Relaxed structures: VSSe

A second layer was laid on a sheet of VSSe, in different stackings. The atoms and the in-plane lattice relaxed, and the threefold axis kept the layers from sliding.

A sheet of VSSe, relaxed in PBE+D3(BJ) (GPAW) (doubtful):
3
Lattice="3.2182 0 0 -1.6091 2.787 0 0 0 16.0505" pbc="T T F"
Se 1.609 0.929 6.492
V 0 1.858 8.138
S 0 0 9.559

A sheet of VSSe, two layers, parallel, Se over S, spin-polarized, relaxed in PBE+D3(BJ) (GPAW):
6
Lattice="3.2232 0 0 -1.6116 2.7914 0 0 0 22.8202" pbc="T T F"
Se 1.612 0.93 6.654
V 0 1.861 8.306
S 0 0 9.713
Se 0 0 13.102
V 1.612 0.93 14.748
S 0 1.861 16.166

A sheet of VSSe, two layers, parallel, Se over V, spin-polarized, relaxed in PBE+D3(BJ) (GPAW):
6
Lattice="3.2219 0 0 -1.6109 2.7902 0 0 0 22.1202" pbc="T T F"
Se 1.611 0.93 6.521
V 0 1.86 8.173
S 0 0 9.582
Se 0 1.86 12.534
V 0 0 14.18
S 1.611 0.93 15.6

A sheet of VSSe, two layers, turned 180°, Se over Se, spin-polarized, relaxed in PBE+D3(BJ) (GPAW):
6
Lattice="3.2224 0 0 -1.6112 2.7907 0 0 0 22.1202" pbc="T T F"
Se 1.611 0.93 6.574
V 0 1.86 8.225
S 0 0 9.631
Se 1.611 0.93 12.485
V 0 0 14.128
S 0 1.86 15.548

A sheet of VSSe, two layers, turned 180°, Se over V, spin-polarized, relaxed in PBE+D3(BJ) (GPAW):
6
Lattice="3.223 0 0 -1.6115 2.7912 0 0 0 22.1202" pbc="T T F"
Se 1.611 0.93 6.559
V 0 1.861 8.209
S 0 0 9.617
Se 0 1.861 12.5
V 1.611 0.93 14.143
S 0 0 15.563
